Relaxed structures: TiTa2NbC4

The amount of Hf in TiTa2NbC4 was varied, by putting it in place of one Ta atom (site 2 of 2) in cells of 32 and 16 atoms. In each cell the atoms and the lattice relaxed.

Hf substituting for Ta (site 2 of 2) in TiTa2NbC4 (P2/m), 12.5% Hf, relaxed in PBE (VASP):
{"group": "C2/m", "cell": {"a": 10.929, "b": 6.305, "c": 10.449, "beta": 100.1}, "sites": [["C", "4i", 0.0637, 0, 0.3745], ["C", "4i", 0.0641, 0.5, 0.3747], ["C", "4i", 0.1865, 0.5, 0.126], ["C", "4i", 0.1893, 0, 0.1274], ["C", "8j", 0.0621, 0.2534, 0.8733], ["C", "8j", 0.189, 0.2497, 0.6244], ["Hf", "2a", 0, 0, 0], ["Nb", "4i", 0.1246, 0.5, 0.7476], ["Nb", "4i", 0.1252, 0, 0.7498], ["Ta", "2b", 0, 0.5, 0], ["Ta", "4e", 0.25, 0.25, 0], ["Ta", "4h", 0, 0.2499, 0.5], ["Ta", "4i", 0.2499, 0.5, 0.4992], ["Ti", "8j", 0.1253, 0.2504, 0.2507]]}

Hf substituting for Ta (site 2 of 2) in TiTa2NbC4 (P2/m), 25% Hf, relaxed in PBE (VASP):
16
Lattice="3.654 0 5.1543 -1.8238 3.1611 5.152 -1.8238 -3.1611 5.152" pbc="T T T"
Ta 0 0 0
Nb -0.912 -1.581 2.576
Ti 1.827 0 2.577
Nb -0.912 1.581 2.576
C 0.003 0.02 3.852
Hf 0.915 -1.581 5.153
Ta -1.824 0 5.152
Ta 0.915 1.581 5.153
C -0.898 1.581 6.447
C -0.924 -1.581 6.46
C 1.827 0.02 6.454
Ti 0.003 0 7.729
C 0.904 -1.581 9.011
C -1.821 -0.02 9.004
C 0.93 1.581 8.998
C 0.003 -0.02 11.606
